Crystal record: SiVP3 (Pnma)

The starting structure is that of AlSiP3 (Pnma), with Al replaced by V.

Method
VASP relaxed the atoms and the lattice in PBE, with PBE PAW potentials (Si, P, V_pv), a 520 eV cutoff, Gaussian smearing of 0.1 eV and 5×3×5 k-points along the computed cell's own vectors. The spins are collinear and spin–orbit coupling is left out, so no moment has an orbital part. An atom's moment is the part within a sphere round it, so the atoms' moments needn't add up to the cell's. In a test, such moments on V to Ni lay typically 0.2 to 0.4 μB from measured ordered moments. In a test, a search of spin orders like the one below ended with antiparallel spins for three in four known antiferromagnets, and with parallel ones for seven in eight ferromagnets.

Computing times, on virtual CPUs of a shared Intel Xeon server
Method | k-points | Work | Runs | Total CPU time
PBE (VASP) | 5×3×5 | 1 cell of 20 atoms, relaxed | 5 | 82 min
A total includes any relaxation, mostly from another method's geometry, and further runs for band edges, spin states, other properties or references, whose cells and meshes can differ.

The PBE formation energy is against the pure elements, each relaxed by the same method, and has no fitted corrections. In a test on known compounds, such values lay typically 0.05 eV per atom from measured enthalpies, and over 0.18 in one case of ten. It doesn't show whether the crystal is stable against other compounds.

Structure
The crystal is orthorhombic (Pnma). Its 20-atom cell in POSCAR format:
SiVP3
1.0
6.0001 0 0
0 9.6239 0
0 0 6.042
Si P V
4 12 4
Direct
0.0001 0.25 0.562
0.9999 0.75 0.438
0.4999 0.75 0.062
0.5001 0.25 0.938
0.3871 0.25 0.5798
0.1154 0.5559 0.615
0.6154 0.9441 0.885
0.3846 0.4441 0.115
0.3846 0.0559 0.115
0.8846 0.4441 0.385
0.1154 0.9441 0.615
0.6154 0.5559 0.885
0.8871 0.25 0.9202
0.1129 0.75 0.0798
0.6129 0.75 0.4202
0.8846 0.0559 0.385
0 0 0
0.5 0.5 0.5
0.5 0 0.5
0 0.5 0

Spin moments in μB, in the same order of atoms:
PBE: 0.03 0.03 0.03 0.03 −0.05 −0.04 −0.04 −0.04 −0.04 −0.04 −0.04 −0.04 −0.05 −0.05 −0.05 −0.04 1.74 1.74 1.74 1.74

Results
Net spin moment of the 20-atom cell: PBE gives 8.00 μB
Formation energy: PBE gives −0.217 eV/atom
Volume: PBE gives 17.44 Å³ per atom

In PBE the state given has parallel spins, and no gap or one of under 0.1 eV. Its spins started with sizes of 2.5 μB on V. The crystal was first relaxed from a start with parallel spins, and two other patterns of signs were then tried at that geometry. The first state is the one given. The nearest other had antiparallel spins that cancel, and lay 18 meV per atom of V above it. An order that wasn't tried may lie lower. The relaxation kept the symmetry of the atoms and their starting spins. Any distortions of under 0.02 Å were then averaged out.